Computed properties of GeScGaS4 (R3m)

GeScGaS4 was built from GeBiSbTe4 (R3m; itself made from GeSb2Te4 by substitution) by replacing Te by S, then replacing Bi by Sc, then replacing Sb by Ga.

Structure relaxed by rVV10 in our DFT code.

Computing times, on virtual CPUs of a shared Intel Xeon (Granite Rapids) server
Method | k-points | One run
rVV10 (our DFT code) | 10×10×10 | 3.1 min on 1 CPU
r2SCAN (our DFT code) | 10×10×10 | 3 min on 1 CPU
One run is the wall time to compute the 7-atom cell from scratch, at fixed geometry with those k-points, plus any analysis of its bands, orbitals and charges, which differs between methods.

A machine-learned potential finds that this structure, once disturbed, distorts and gains at least 61 meV per atom. The density of states is a broadened average over interpolated bands, and can be 20% or more from the value at the Fermi level itself. The formation energy's elemental references include the S8 molecule. The geometry comes from the rVV10 functional, which tends to make lattice constants too large, by up to about 3%.

The crystal is trigonal (R3m). Its primitive cell in fractional coordinates:
a, b, c = 3.673, 3.673, 12.865 Å; α, β, γ = 98.21°, 90°, 60°
Ge 0.4349 0.1301 0.6952
Ga 0.5714 0.8572 0.2858
S 0.1361 0.7279 0.5918
S 0.8762 0.2475 0.3713
S 0.2864 0.4273 0.1409
S 0.6983 0.6034 0.905
Sc 0.9967 0.0066 0.0099

Method | Formation energy (eV/atom) | Volume per atom (Å³) | Density of states at E_F (states/eV per atom)
rVV10 | −1.045 | 21.18 | 0.21

It has no band gap in rVV10, and the states at the Fermi level are mainly S p and Ga s. Local-orbital LDA in the program CP2K disagrees on the volume per atom, giving 18.92 Å³.